Tetragonal Zr4Hf4SiGe3 from first principles

Zr4Hf4SiGe3 was derived from ZrTiSi (P4/nmm) by replacing 75% of the Si by Ge in an ordered pattern, then replacing Ti by Hf.

Method
r2SCAN: meta-GGA DFT (our DFT code), gave the structure
HSE06: hybrid DFT (our DFT code), relaxed for itself
PBEsol: plane-wave DFT (our DFT code), relaxed for itself

Computing times, on virtual CPUs of a shared AMD EPYC server
Method | k-points | One run
r2SCAN (our DFT code) | 6×6×6 | 2.1 min on 1 CPU
PBEsol (our DFT code) | 6×6×6 | 77 s on 1 CPU
TM (VASP) | 6×6×6 | not given
r2SCAN+SOC (our DFT code) | 6×6×6 | 1.8 min on 4 CPUs
HSE06 (our DFT code) | 6×6×6 | 81 s on 12 CPUs
N12-SX (VASP) | 6×6×6 | not given
One run is the wall time to compute the 12-atom cell from scratch, at fixed geometry with those k-points, plus any analysis of its bands, orbitals and charges, which differs between methods. N12-SX (VASP) takes its exact exchange from every second k-point along each axis.

HSE06 tends to make a metal's bands too wide and its moments too large, so a GGA is often nearer to measurement. The density of states is a broadened average over interpolated bands, and can be 20% or more from the value at the Fermi level itself.

Structure
{"space_group": "I4mm (No. 107)", "abc_angstrom": [5.593, 5.593, 15.177], "angles": [90, 90, 90], "sites": [["Ge", "4b", 0, 0.5, 0.1139], ["Ge", "2a", 0, 0, 0.3864], ["Si", "2a", 0, 0, 0.8849], ["Hf", "8c", 0.2507, 0.2507, 0.2509], ["Zr", "4b", 0, 0.5, 0.4283], ["Zr", "2a", 0, 0, 0.5714], ["Zr", "2a", 0, 0, 0.0692]]}

Properties
Property | Method and value
Formation energy (eV/atom) | r2SCAN gives −0.681, HSE06 gives −0.673, PBEsol gives −0.687
Volume per atom (Å³) | r2SCAN gives 19.78, HSE06 gives 19.80, PBEsol gives 19.22
Bulk modulus (GPa) | PBEsol gives 129
Density of states within 0.4 eV of E_F (states/eV per atom) | r2SCAN gives 0.65, HSE06 gives 0.55, PBEsol gives 0.67
Shear modulus (GPa) | PBEsol gives 58
Debye temperature from elasticity (K) | PBEsol gives 307

It has no band gap in r2SCAN, and the states at the Fermi level are mainly Hf d and Zr d. It has none in HSE06 or N12-SX either.

Stability
At 0 K, r2SCAN finds no imaginary vibration at the zone centre.